Relaxed structures: W2Si3Ge

Biaxial strain was applied to W2Si3Ge in the (001) plane. Positive strain is tensile. Indices refer to the conventional cell of the ordered crystal (Amm2). On the tetragonal axes of the simpler crystal in which Ge and Si aren't told apart, (001) is of the type {001}. The atoms and the rest of the lattice relaxed, so that the only stress is the imposed one.

W2Si3Ge (Amm2), +0.8% biaxial strain in the (001) plane, relaxed in r2SCAN (VASP):
{"group": "Amm2", "cell": {"a": 4.622, "b": 4.622, "c": 7.874}, "sites": [["Ge", "2a", 0, 0, 0.3339], ["Si", "2a", 0, 0, 0.6648], ["Si", "2b", 0.5, 0, 0.1621], ["Si", "2b", 0.5, 0, 0.8362], ["W", "2a", 0, 0, 0.9993], ["W", "2b", 0.5, 0, 0.5036]]}

W2Si3Ge (Amm2), +1.6% biaxial strain in the (001) plane, relaxed in r2SCAN (VASP):
{"group": "Amm2", "cell": {"a": 4.658, "b": 4.658, "c": 7.854}, "sites": [["Ge", "2a", 0, 0, 0.3342], ["Si", "2a", 0, 0, 0.6648], ["Si", "2b", 0.5, 0, 0.162], ["Si", "2b", 0.5, 0, 0.8363], ["W", "2a", 0, 0, 0.9993], ["W", "2b", 0.5, 0, 0.5034]]}

W2Si3Ge (Amm2), +2.4% biaxial strain in the (001) plane, relaxed in r2SCAN (VASP):
{"group": "Amm2", "cell": {"a": 4.695, "b": 4.695, "c": 7.835}, "sites": [["Ge", "2a", 0, 0, 0.3344], ["Si", "2a", 0, 0, 0.6647], ["Si", "2b", 0.5, 0, 0.1619], ["Si", "2b", 0.5, 0, 0.8365], ["W", "2a", 0, 0, 0.9993], ["W", "2b", 0.5, 0, 0.5032]]}

W2Si3Ge (Amm2), +2.4% biaxial strain in the (001) plane, relaxed in PBEsol (GPAW):
{"group": "Amm2", "cell": {"a": 4.681, "b": 4.682, "c": 7.851}, "sites": [["Ge", "2a", 0, 0, 0.334], ["Si", "2a", 0, 0, 0.6651], ["Si", "2b", 0.5, 0, 0.1625], ["Si", "2b", 0.5, 0, 0.8359], ["W", "2a", 0, 0, 0.9993], ["W", "2b", 0.5, 0, 0.5031]]}

W2Si3Ge (Amm2), +2.4% biaxial strain in the (001) plane, other dimensions held, relaxed in r2SCAN (VASP):
{"group": "Amm2", "cell": {"a": 4.695, "b": 4.695, "c": 7.896}, "sites": [["Ge", "2a", 0, 0, 0.3345], ["Si", "2a", 0, 0, 0.6644], ["Si", "2b", 0.5, 0, 0.1616], ["Si", "2b", 0.5, 0, 0.8367], ["W", "2a", 0, 0, 0.9993], ["W", "2b", 0.5, 0, 0.5035]]}

W2Si3Ge (Amm2), +2.4% biaxial strain in the (001) plane, other dimensions held, relaxed in PBEsol (GPAW):
{"group": "Amm2", "cell": {"a": 4.681, "b": 4.682, "c": 7.917}, "sites": [["Ge", "2a", 0, 0, 0.3341], ["Si", "2a", 0, 0, 0.6649], ["Si", "2b", 0.5, 0, 0.1622], ["Si", "2b", 0.5, 0, 0.8361], ["W", "2a", 0, 0, 0.9993], ["W", "2b", 0.5, 0, 0.5034]]}
